Magnetic moments of Rb3NiF5 (P4/mbm)

The starting structure is that of CsK2PdF5 (P4/mbm), with Pd replaced by Ni, K replaced by Rb, and Cs replaced by Rb.

VASP relaxed the atoms and the lattice in PBE+U, with PBE PAW potentials (F, Ni_pv, Rb_sv), a 520 eV cutoff, Gaussian smearing of 0.05 eV, U = 6.2 eV on Ni d and 3×3×4 k-points along the computed cell's own vectors. r2SCAN was run once at that geometry, with no U, from the same starting spins. The spins are collinear and spin–orbit coupling is left out, so no moment has an orbital part. An atom's moment is the part within a sphere round it, so the atoms' moments needn't add up to the cell's. In a test, such moments on V to Ni lay typically 0.2 to 0.4 μB from measured ordered moments. In a test, a search of spin orders like the one below ended with antiparallel spins for three in four known antiferromagnets, and with parallel ones for seven in eight ferromagnets.

Computing times, on virtual CPUs of a shared server
Method | k-points | Work | Runs | Total CPU time
PBE+U (VASP) | 3×3×4 | 1 cell of 18 atoms, relaxed | 3 | 50 min
r2SCAN (VASP) | 3×3×4 | 1 cell of 18 atoms, fixed geometry | 1 | 2.1 h
A total includes any relaxation, mostly from another method's geometry, and further runs for band edges, spin states, other properties or references, whose cells and meshes can differ.

A machine-learned potential finds that the relaxed structure, once disturbed, distorts and gains about 25 meV per atom or more. The PBE+U formation energy is against the pure elements, each relaxed by the same method but with no U on Ni. It includes the fitted corrections of Wang et al. (2021) that the Materials Project uses: −0.462 eV for each F and −2.541 eV for each Ni. In a test on known compounds, such values lay typically 0.05 eV per atom from measured enthalpies, and over 0.18 in one case of ten. It doesn't show whether the crystal is stable against other compounds.

The crystal is tetragonal (P4/mbm). Its 18-atom cell in extended XYZ format, in Å:
18
Lattice="7.5085 0 0 0 7.5085 0 0 0 6.4907" pbc="T T T"
F 2.796 6.55 5.163
F 4.713 0.959 5.163
F 0.959 2.796 5.163
F 6.55 4.713 5.163
F 2.796 6.55 1.327
F 6.55 4.713 1.327
F 0.959 2.796 1.327
F 4.713 0.959 1.327
F 0 0 3.245
F 3.754 3.754 3.245
Ni 3.754 0 0
Ni 0 3.754 0
Rb 6.176 2.422 3.245
Rb 2.422 1.332 3.245
Rb 1.332 5.086 3.245
Rb 5.086 6.176 3.245
Rb 3.754 3.754 0
Rb 0 0 0

Spin moments in μB, in the same order of atoms:
PBE+U: 0.06 0.06 0.06 0.06 0.06 0.06 0.06 0.06 0.00 0.00 1.78 1.78 0.00 0.00 0.00 0.00 0.00 0.00
r2SCAN: 0.04 0.04 0.04 0.04 0.04 0.04 0.04 0.04 0.00 0.00 1.72 1.72 0.00 0.00 0.00 0.00 0.00 0.00

Property | Method and value
Net spin moment of the 18-atom cell | PBE+U gives 4.00 μB, r2SCAN gives 4.00 μB
Formation energy | PBE+U gives −2.597 eV/atom
Volume | PBE+U gives 20.33 Å³ per atom

In PBE+U the state given has parallel spins, and a gap at the computed k-points. Its spins started with sizes of 3 μB on Ni. The crystal was first relaxed from a start with parallel spins, and one other pattern of signs was then tried at that geometry. The first state is the one given. The other had antiparallel spins that cancel, and lay within 1 meV per atom of Ni of it, above or below. So small a difference leaves the true order open. The relaxation kept the symmetry of the atoms and their starting spins. Any distortions of under 0.02 Å were then averaged out.